Pd2GeSi (Pm)

This crystal was built from Pt2GeSi (Pm; itself made from PtSi by substitution) by replacing Pt by Pd.

How was it computed?
We optimised the atoms and lattice with plane-wave PBEsol, keeping the symmetry. For comparison we relaxed it with the machine-learned potential PET-OMat-S.

Computing times, on virtual CPUs of a shared Intel Xeon (Granite Rapids) server
Method | k-points | One run
PBEsol | 5×8×3 | 4.2 min on 2 CPUs
r2SCAN | 5×8×3 | 4.6 min on 2 CPUs
PET-OMat-S | n/a | 1.1 s on 1 CPU
One run is the wall time to compute the 16-atom cell from scratch, at fixed geometry with those k-points, plus any analysis of its bands, orbitals and charges, which differs between methods.

The density of states is a broadened average over interpolated bands, and can be 20% or more from the value at the Fermi level itself.

Where are the atoms?
The crystal is monoclinic (Pm). Its primitive cell in extended XYZ format, in Å:
16
Lattice="5.7158 0 -0.0071 0 3.427 0 -0.0143 0 12.3936" pbc="T T T"
Si 1.037 0 2.683
Si 4.667 1.714 3.539
Si 3.887 0 6.634
Si 4.671 1.714 9.741
Ge 3.896 0 0.488
Ge 1.805 1.714 5.739
Ge 1.805 1.714 11.924
Ge 1.035 0 8.818
Pd 2.911 0 4.259
Pd 2.794 1.714 1.999
Pd 5.678 0 4.964
Pd 0.001 1.714 1.27
Pd 2.948 0 10.416
Pd 2.887 1.714 8.091
Pd 5.702 0 11.184
Pd 5.606 1.714 7.336

What does the calculation predict?
Property | PBEsol | PET-OMat-S
Formation energy (eV/atom) | −0.565 | −0.485
Volume per atom (Å³) | 15.17 | 15.85
Bulk modulus (GPa) | n/a | 133
Density of states within 0.4 eV of E_F (states/eV per atom) | 0.28 | n/a

It has no band gap in PBEsol.

What is known of its stability?
At 0 K, PET-OMat-S finds no imaginary vibration in a supercell of 32 atoms.